Crystal record: TaTi3O8 (Pmmm)

TaTi3O8 was built from TaNb3O8 (Pmmm; itself made from NbO2 by substitution) by replacing Nb by Ti.

How was it computed?
We optimised the atoms and lattice with plane-wave r2SCAN in VASP, keeping the symmetry. For comparison we relaxed it with the machine-learned potential MACE-MPA-0.

Computing times, on virtual CPUs of a shared Intel Xeon server
Method | k-points | One run
r2SCAN (VASP) | 10×4×4 | not given
r2SCAN (GPAW) | 10×4×4 | 5.1 min on 8 CPUs
LAK (VASP) | 10×4×4 | not given
MACE-MPA-0 | n/a | under 1 s on 1 CPU
One run is the wall time to compute the 12-atom cell from scratch, at fixed geometry with those k-points, plus any analysis of its bands, orbitals and charges, which differs between methods.

The density of states is a broadened average over interpolated bands, and can be 20% or more from the value at the Fermi level itself.

Where are the atoms?
The crystal is orthorhombic (Pmmm). Its primitive cell in extended XYZ format, in Å:
12
Lattice="2.9916 0 0 0 0 -6.5737 0 6.6228 0" pbc="T T T"
O 0 1.99 0
O 1.496 3.311 -1.979
O 0 4.633 0
O 1.496 3.311 -4.595
O 0 5.317 -3.287
O 1.496 0 -5.298
O 0 1.306 -3.287
O 1.496 0 -1.276
Ti 0 0 0
Ti 1.496 0 -3.287
Ti 0 3.311 -3.287
Ta 1.496 3.311 0

What does the calculation predict?
Property | r2SCAN | MACE-MPA-0
Formation energy (eV/atom) | −3.252 | −3.113
Volume per atom (Å³) | 10.85 | 11.10
Bulk modulus (GPa) | n/a | 193
Density of states within 0.4 eV of E_F (states/eV per atom) | 0.51 | n/a

It has no band gap in r2SCAN, and the states at the Fermi level are mainly Ti d.

What is known of its stability?
At 0 K, MACE-MPA-0 finds it unstable, with imaginary vibration at the zone centre (down to 150i cm⁻¹).